Relaxed structures: AsI3

A uniaxial stress strained AsI3 along [1-100]. Positive strain is tensile. The atoms and the rest of the lattice relaxed, so that the only stress is the imposed one.

AsI3 (R-3), -1.6% uniaxial strain along [1-100], relaxed in r2SCAN+D3(BJ) (VASP) (doubtful):
{"group": "P-1", "cell": {"a": 7.112, "b": 7.113, "c": 8.008, "alpha": 64.2, "beta": 63.81, "gamma": 60.96}, "sites": [["As", "2i", 0.1851, 0.1852, 0.4462], ["I", "2i", 0.0675, 0.7572, 0.7518], ["I", "2i", 0.2474, 0.5752, 0.2503], ["I", "2i", 0.4265, 0.0679, 0.7511]]}

AsI3 (R-3), -1.6% uniaxial strain along [1-100], relaxed in rev-vdW-DF2 (VASP):
{"group": "P-1", "cell": {"a": 7.042, "b": 7.042, "c": 7.846, "alpha": 63.46, "beta": 63.87, "gamma": 61.0}, "sites": [["As", "2i", 0.1701, 0.1699, 0.4918], ["I", "2i", 0.0748, 0.4205, 0.7508], ["I", "2i", 0.2427, 0.9272, 0.2481], ["I", "2i", 0.4175, 0.7549, 0.751]]}

AsI3 (R-3), -0.8% uniaxial strain along [1-100], relaxed in r2SCAN+D3(BJ) (VASP) (doubtful):
{"group": "P-1", "cell": {"a": 7.152, "b": 7.153, "c": 8.023, "alpha": 63.62, "beta": 63.8, "gamma": 60.47}, "sites": [["As", "2i", 0.1851, 0.1851, 0.4455], ["I", "2i", 0.0678, 0.4264, 0.7511], ["I", "2i", 0.2438, 0.9324, 0.2486], ["I", "2i", 0.4255, 0.754, 0.7505]]}

AsI3 (R-3), -0.8% uniaxial strain along [1-100], relaxed in rev-vdW-DF2 (VASP):
{"group": "P-1", "cell": {"a": 7.081, "b": 7.081, "c": 7.855, "alpha": 63.27, "beta": 63.46, "gamma": 60.5}, "sites": [["As", "2i", 0.1698, 0.1698, 0.4915], ["I", "2i", 0.074, 0.4199, 0.7509], ["I", "2i", 0.2432, 0.927, 0.2484], ["I", "2i", 0.4182, 0.7557, 0.7511]]}

AsI3 (R-3), +0.8% uniaxial strain along [1-100], relaxed in r2SCAN+D3(BJ) (VASP) (doubtful):
{"group": "P-1", "cell": {"a": 7.184, "b": 7.234, "c": 8.031, "alpha": 63.47, "beta": 63.57, "gamma": 60.23}, "sites": [["As", "2i", 0.1855, 0.1863, 0.4425], ["I", "2i", 0.0674, 0.4277, 0.751], ["I", "2i", 0.2439, 0.9354, 0.2479], ["I", "2i", 0.4263, 0.755, 0.7514]]}

AsI3 (R-3), +0.8% uniaxial strain along [1-100], relaxed in rev-vdW-DF2 (VASP):
{"group": "P-1", "cell": {"a": 7.107, "b": 7.159, "c": 7.843, "alpha": 90.33, "beta": 116.74, "gamma": 119.76}, "sites": [["As", "2i", 0.3399, 0.1703, 0.5094], ["I", "2i", 0.1713, 0.9286, 0.7513], ["I", "2i", 0.1763, 0.7578, 0.2486], ["I", "2i", 0.4933, 0.4199, 0.2493]]}

AsI3 (R-3), +1.6% uniaxial strain along [1-100], relaxed in r2SCAN+D3(BJ) (VASP) (doubtful):
{"group": "P-1", "cell": {"a": 7.175, "b": 7.274, "c": 8.019, "alpha": 90.53, "beta": 116.23, "gamma": 119.53}, "sites": [["As", "2i", 0.3731, 0.1874, 0.5589], ["I", "2i", 0.1807, 0.938, 0.7529], ["I", "2i", 0.1817, 0.7553, 0.2485], ["I", "2i", 0.497, 0.4294, 0.2495]]}

AsI3 (R-3), +1.6% uniaxial strain along [1-100], relaxed in rev-vdW-DF2 (VASP):
{"group": "P-1", "cell": {"a": 7.093, "b": 7.199, "c": 7.82, "alpha": 90.66, "beta": 116.53, "gamma": 119.51}, "sites": [["As", "2i", 0.3406, 0.1711, 0.51], ["I", "2i", 0.1721, 0.9305, 0.7515], ["I", "2i", 0.1772, 0.7591, 0.2484], ["I", "2i", 0.4946, 0.4207, 0.2498]]}

AsI3 (R-3), +1.6% uniaxial strain along [1-100], other dimensions held, relaxed in r2SCAN+D3(BJ) (VASP) (doubtful):
{"group": "P-1", "cell": {"a": 7.193, "b": 7.279, "c": 8.05, "alpha": 63.35, "beta": 63.46, "gamma": 60.39}, "sites": [["As", "2i", 0.1861, 0.1873, 0.4408], ["I", "2i", 0.0662, 0.4293, 0.7505], ["I", "2i", 0.2436, 0.9383, 0.2476], ["I", "2i", 0.4258, 0.7551, 0.7521]]}

AsI3 (R-3), +1.6% uniaxial strain along [1-100], other dimensions held, relaxed in rev-vdW-DF2 (VASP):
{"group": "P-1", "cell": {"a": 7.12, "b": 7.205, "c": 7.872, "alpha": 63.0, "beta": 63.11, "gamma": 60.39}, "sites": [["As", "2i", 0.1698, 0.1709, 0.4898], ["I", "2i", 0.0724, 0.4208, 0.749], ["I", "2i", 0.2419, 0.9311, 0.2491], ["I", "2i", 0.4174, 0.7598, 0.751]]}
